Computed properties of Ti5Sb (Cmmm)

The starting structure is a calculated one from the Alexandria database (agm001192595).

Structure relaxed by r2SCAN in our DFT code. Also run on that structure: the hybrid HSE06 (our DFT code). Relaxed separately: PBEsol (our DFT code) and the machine-learned potential PET-MAD-S 1.6.

Computing times, on virtual CPUs of a shared Intel Xeon server
Method | k-points | One run
r2SCAN (our DFT code) | 9×9×9 | 1.7 min on 1 CPU
r2SCAN (VASP) | 9×9×9 | not given
PBEsol (our DFT code) | 9×9×9 | 57 s on 1 CPU
r2SCAN+SOC (our DFT code) | 9×9×9 | 2.2 min on 2 CPUs
OFR2 (VASP) | 9×9×9 | not given
SCAN+rVV10 (VASP) | 9×9×9 | not given
HSE06 (our DFT code) | 9×9×9 | 86 s on 8 CPUs
PET-MAD-S 1.6 | n/a | under 1 s on 1 CPU
One run is the wall time to compute the 6-atom cell from scratch, at fixed geometry with those k-points, plus any analysis of its bands, orbitals and charges, which differs between methods.

HSE06 tends to make a metal's bands too wide and its moments too large, so a GGA is often nearer to measurement. The density of states is a broadened average over interpolated bands, and can be 20% or more from the value at the Fermi level itself.

The crystal is orthorhombic (Cmmm). Its primitive cell in fractional coordinates:
a, b, c = 6.891, 6.891, 3.988 Å; α, β, γ = 90°, 90°, 145.92°
Ti 0 0 0
Ti 0.6708 0.3292 0
Ti 0.3292 0.6708 0
Ti 0.8276 0.1724 0.5
Ti 0.1724 0.8276 0.5
Sb 0.5 0.5 0.5

Property | r2SCAN | HSE06 | PBEsol | PET-MAD-S 1.6
Formation energy (eV/atom) | −0.273 | n/a | −0.268 | −0.278
Volume per atom (Å³) | 17.69 | n/a | 17.14 | 17.79
Bulk modulus (GPa) | n/a | n/a | 123 | 105
Density of states at E_F (states/eV per atom) | 1.07 | 0.77 | 1.17 | n/a
Shear modulus (GPa) | n/a | n/a | 52 | 40
Debye temperature from elasticity (K) | n/a | n/a | 386 | 341
Highest phonon at Γ (cm⁻¹) | n/a | n/a | 281 | 251

It has no band gap in r2SCAN, and the states at the Fermi level are mainly Ti d. It has none in HSE06 either.

At 0 K, PBEsol finds no imaginary vibration at the zone centre.